Relaxed structures: Ge2BiSbSe5

In Ge2BiSbSe5, every Sb atom was replaced by Ga, As or In. Each began in the structure of Ge2BiSbSe5, and the atoms and the lattice relaxed within its symmetry.

Ge2BiSbSe5 (Cm), relaxed in PBEsol (our DFT code):
{"group": "Cm", "cell": {"a": 12.67, "b": 5.685, "c": 8.952, "beta": 133.81}, "sites": [["Bi", "2a", 0.1813, 0.5, 0.7875], ["Ge", "2a", 0.086, 0, 0.3653], ["Ge", "2a", 0.4883, 0, 0.977], ["Sb", "2a", 0.3138, 0, 0.2157], ["Se", "2a", 0.0082, 0, 0.016], ["Se", "2a", 0.0973, 0.5, 0.3923], ["Se", "2a", 0.2205, 0, 0.822], ["Se", "2a", 0.3102, 0.5, 0.2153], ["Se", "2a", 0.3945, 0, 0.6089]]}

Ge2BiGaSe5 (Cm), unstable to distortion according to a learned potential, relaxed in r2SCAN (our DFT code):
{"group": "Cm", "cell": {"a": 12.261, "b": 5.745, "c": 9.397, "beta": 130.33}, "sites": [["Bi", "2a", 0.4005, 0.5, 0.2275], ["Ga", "2a", 0.1411, 0, 0.8511], ["Ge", "2a", 0.0133, 0.5, 0.0094], ["Ge", "2a", 0.2191, 0.5, 0.6424], ["Se", "2a", 0.1399, 0.5, 0.8339], ["Se", "2a", 0.1688, 0, 0.6209], ["Se", "2a", 0.2465, 0.5, 0.3342], ["Se", "2a", 0.3853, 0, 0.1534], ["Se", "2a", 0.4855, 0.5, 0.9271]]}

Ge2BiGaSe5 (Cm), unstable to distortion according to a learned potential, relaxed in HSE06 (VASP):
{"group": "Cm", "cell": {"a": 12.247, "b": 5.741, "c": 9.441, "beta": 129.8}, "sites": [["Bi", "2a", 0.3994, 0.5, 0.2271], ["Ga", "2a", 0.1441, 0, 0.8558], ["Ge", "2a", 0.0091, 0.5, 0.0033], ["Ge", "2a", 0.2205, 0.5, 0.6439], ["Se", "2a", 0.1499, 0.5, 0.8448], ["Se", "2a", 0.1662, 0, 0.623], ["Se", "2a", 0.2403, 0.5, 0.3246], ["Se", "2a", 0.3858, 0, 0.153], ["Se", "2a", 0.4848, 0.5, 0.9247]]}

Ge2BiAsSe5 (Cm), unstable to distortion according to a learned potential, relaxed in r2SCAN (our DFT code):
{"group": "Cm", "cell": {"a": 13.003, "b": 5.664, "c": 9.222, "beta": 134.38}, "sites": [["As", "2a", 0.1336, 0, 0.8043], ["Bi", "2a", 0.3815, 0.5, 0.2087], ["Ge", "2a", 0.0225, 0.5, 0.0259], ["Ge", "2a", 0.2339, 0.5, 0.6547], ["Se", "2a", 0.1029, 0.5, 0.7947], ["Se", "2a", 0.193, 0, 0.6085], ["Se", "2a", 0.2699, 0.5, 0.3751], ["Se", "2a", 0.3791, 0, 0.1495], ["Se", "2a", 0.4836, 0.5, 0.9787]]}

Ge2BiAsSe5 (Cm), unstable to distortion according to a learned potential, relaxed in HSE06 (VASP):
{"group": "Cm", "cell": {"a": 12.998, "b": 5.637, "c": 9.277, "beta": 134.4}, "sites": [["As", "2a", 0.1336, 0, 0.8055], ["Bi", "2a", 0.3808, 0.5, 0.2098], ["Ge", "2a", 0.0207, 0.5, 0.0227], ["Ge", "2a", 0.2348, 0.5, 0.6561], ["Se", "2a", 0.1069, 0.5, 0.7992], ["Se", "2a", 0.1923, 0, 0.6118], ["Se", "2a", 0.269, 0.5, 0.3713], ["Se", "2a", 0.378, 0, 0.146], ["Se", "2a", 0.4839, 0.5, 0.9775]]}

Ge2BiInSe5 (Cm), relaxed in r2SCAN (our DFT code):
{"group": "Cm", "cell": {"a": 12.555, "b": 5.742, "c": 8.999, "beta": 131.67}, "sites": [["Bi", "2a", 0.1782, 0.5, 0.7757], ["Ge", "2a", 0.0739, 0, 0.3571], ["Ge", "2a", 0.4854, 0, 0.9676], ["In", "2a", 0.3042, 0, 0.2147], ["Se", "2a", 0.0278, 0, 0.0348], ["Se", "2a", 0.077, 0.5, 0.3832], ["Se", "2a", 0.2329, 0, 0.8422], ["Se", "2a", 0.3154, 0.5, 0.2071], ["Se", "2a", 0.4053, 0, 0.6175]]}

Ge2BiInSe5 (Cm), relaxed in HSE06 (VASP):
{"group": "Cm", "cell": {"a": 12.574, "b": 5.731, "c": 8.965, "beta": 131.96}, "sites": [["Bi", "2a", 0.1793, 0.5, 0.7772], ["Ge", "2a", 0.0745, 0, 0.3563], ["Ge", "2a", 0.4874, 0, 0.9823], ["In", "2a", 0.3064, 0, 0.2249], ["Se", "2a", 0.0275, 0, 0.0323], ["Se", "2a", 0.0736, 0.5, 0.3727], ["Se", "2a", 0.2324, 0, 0.8432], ["Se", "2a", 0.3125, 0.5, 0.1974], ["Se", "2a", 0.4064, 0, 0.6138]]}

Ge2BiGaSe5 (Cm), held on the lattice of Ge2BiSbSe5, relaxed in PBEsol (our DFT code):
{"group": "Cm", "cell": {"a": 12.67, "b": 5.685, "c": 8.952, "beta": 133.81}, "sites": [["Bi", "2a", 0.1752, 0.5, 0.7847], ["Ga", "2a", 0.2905, 0, 0.1689], ["Ge", "2a", 0.0046, 0.5, 0.9865], ["Ge", "2a", 0.0844, 0, 0.3694], ["Se", "2a", 0.0402, 0, 0.0394], ["Se", "2a", 0.055, 0.5, 0.3744], ["Se", "2a", 0.2333, 0, 0.8357], ["Se", "2a", 0.3176, 0.5, 0.2177], ["Se", "2a", 0.3994, 0, 0.6233]]}

Ge2BiGaSe5 (Cm), held on the lattice of Ge2BiSbSe5, relaxed in r2SCAN (our DFT code):
{"group": "Cm", "cell": {"a": 12.861, "b": 5.75, "c": 9.092, "beta": 132.42}, "sites": [["Bi", "2a", 0.1706, 0.5, 0.7778], ["Ga", "2a", 0.2879, 0, 0.1573], ["Ge", "2a", 0.0036, 0.5, 0.9875], ["Ge", "2a", 0.0739, 0, 0.3595], ["Se", "2a", 0.0432, 0.5, 0.3725], ["Se", "2a", 0.0537, 0, 0.0549], ["Se", "2a", 0.2378, 0, 0.8414], ["Se", "2a", 0.3169, 0.5, 0.2039], ["Se", "2a", 0.4123, 0, 0.6451]]}

Ge2BiGaSe5 (Cm), held on the lattice of Ge2BiSbSe5, relaxed in HSE06 (VASP):
{"group": "Cm", "cell": {"a": 12.869, "b": 5.729, "c": 9.087, "beta": 132.61}, "sites": [["Bi", "2a", 0.1702, 0.5, 0.7786], ["Ga", "2a", 0.2861, 0, 0.1542], ["Ge", "2a", 0.0051, 0.5, 0.9907], ["Ge", "2a", 0.0757, 0, 0.3621], ["Se", "2a", 0.0402, 0.5, 0.3707], ["Se", "2a", 0.0545, 0, 0.0558], ["Se", "2a", 0.2375, 0, 0.8395], ["Se", "2a", 0.3172, 0.5, 0.2015], ["Se", "2a", 0.4133, 0, 0.647]]}
